Relaxed structures: Cs3Rb3O2Br2

In Cs3Rb3O2Br2, every Rb atom was replaced by Na or K. Each began in the structure of Cs3Rb3O2Br2, and the atoms and the lattice relaxed within its symmetry.

Cs3K3O2Br2 (Fmmm), held on the lattice of Cs3Rb3O2Br2, relaxed in PBE (VASP):
{"group": "Fmmm", "cell": {"a": 11.161, "b": 11.484, "c": 11.793}, "sites": [["Br", "8d", 0.25, 0, 0.25], ["Cs", "4a", 0, 0, 0], ["Cs", "8c", 0, 0.25, 0.25], ["K", "4b", 0, 0, 0.5], ["K", "8e", 0.25, 0.25, 0], ["O", "8h", 0, 0.2389, 0.5]]}
